V4SbSe8 (F-43m)

The starting structure is a calculated one from the Alexandria database (agm006093012).

Method
Structure relaxed by r2SCAN in our DFT code. Also run on that structure: the hybrid HSE06 (our DFT code). Relaxed separately: PBEsol (our DFT code).

Computing times, on virtual CPUs of a shared AMD EPYC server
Method | k-points | One run
r2SCAN (our DFT code) | 5×5×5 | 1.7 min on 1 CPU
r2SCAN (VASP) | 5×5×5 | not given
PBEsol (our DFT code) | 5×5×5 | 72 s on 1 CPU
r2SCAN (our DFT code, second run) | 5×5×5 | 62 s on 1 CPU
HSE06 (our DFT code) | 5×5×5 | 84 s on 16 CPUs
HISS (our DFT code) | 3×3×3 | 74 s on 4 CPUs
PBEsol+DMFT (w2dynamics) | 6×6×6 | not given
One run is the wall time to compute the 13-atom cell from scratch, at fixed geometry with those k-points, plus any analysis of its bands, orbitals and charges, which differs between methods. DMFT's k-points and times are for primitive cells, which can have fewer atoms, and one run covers its bands and all the iterations of its loop.

r2SCAN tends to overstate a metal's moments. HSE06 tends to make a metal's bands too wide and its moments too large, so a GGA is often nearer to measurement. The density of states is a broadened average over interpolated bands, and can be 20% or more from the value at the Fermi level itself. The spins were started parallel, and another order may lie lower.

Properties
Property | r2SCAN | HSE06 | PBEsol
Formation energy (eV/atom) | −0.795 | n/a | −0.614
Spin moment per atom (μB) | 0.59 | 0.62 | 0.28
Volume per atom (Å³) | 22.90 | n/a | 20.52
Bulk modulus (GPa) | n/a | n/a | 61
Density of states within 0.4 eV of E_F (states/eV per atom) | 0.46 | 0.14 | 0.62
Shear modulus (GPa) | n/a | n/a | 20

It has no band gap in r2SCAN, and the states at the Fermi level are mainly V d. It has none in HSE06 either. Dynamical mean-field theory (PBEsol+DMFT in w2dynamics; U = 4.9 eV and J = 0.64 eV on V d; a static U of 2 eV on Sb p and 3 eV on Se p) describes the paramagnet at 600 K. Such results depend on U and J, and some true Mott insulators stay metals. The paramagnet is a bad metal, in which d electrons of V scatter too strongly to form quasiparticles, so it has no mass enhancement. It has unscreened d moments of up to 1.7 μB.

Stability
At 0 K, PBEsol finds no imaginary vibration at the zone centre, though the machine-learned potential PET-OMat-S finds it unstable against strain.

Structure
The crystal is cubic (F-43m). Its primitive cell in extended XYZ format, in Å:
13
Lattice="0 5.2993 5.2993 5.2993 0 5.2993 5.2993 5.2993 0" pbc="T T T"
V 4.146 6.452 4.146
V 4.146 4.146 6.452
V 6.452 6.452 6.452
V 6.452 4.146 4.146
Se 6.824 9.074 6.824
Se 6.824 6.824 9.074
Se 9.074 9.074 9.074
Se 9.074 6.824 6.824
Se 6.616 3.983 6.616
Se 6.616 6.616 3.983
Se 3.983 3.983 3.983
Se 3.983 6.616 6.616
Sb 0 0 0